Relaxed structures: Au2Ga2SSe3

In Au2Ga2SSe3, a fraction x of the Ga atoms was replaced by Al. Every composition used one cell of 8 atoms with 2 of these sites, and the atoms and the lattice relaxed.

Au2Ga2SSe3 (C2), relaxed in rev-vdW-DF2 (VASP) (doubtful: this method may have relaxed the cell to another structure than the given one):
{"group": "C2", "cell": {"a": 12.209, "b": 5.941, "c": 5.957, "beta": 119.15}, "sites": [["Au", "4c", 0.1254, 0.0103, 0.526], ["Ga", "4c", 0.1261, 0.5032, 0.9004], ["S", "2b", 0, 0.6926, 0.5], ["Se", "2a", 0, 0.2529, 0], ["Se", "4c", 0.2273, 0.8097, 0.2123]]}

Au2AlGaSSe3 (P1), relaxed in PBEsol (our DFT code):
8
Lattice="6.0242 -2.9867 -0.2472 5.9927 2.9109 -0.1538 -2.5947 0.0991 5.2028" pbc="T T T"
Au 9.794 0.056 1.057
Se 2.163 1.199 1.132
Al 6.695 -0.022 1.591
S 4.845 -1.145 2.445
Ga 2.925 0.014 3.131
Se 7.321 1.209 3.584
Au -0.69 -0.244 3.905
Se 3.326 1.482 5.002

Au2Al2SSe3 (C2), relaxed in rev-vdW-DF2 (VASP):
{"group": "C2", "cell": {"a": 11.805, "b": 6.044, "c": 6.015, "beta": 120.52}, "sites": [["Al", "4c", 0.1275, 0.4941, 0.3523], ["Au", "4c", 0.1357, 0.9999, 0.7096], ["S", "2b", 0, 0.3161, 0.5], ["Se", "2a", 0, 0.7351, 0], ["Se", "4c", 0.2214, 0.1843, 0.2401]]}
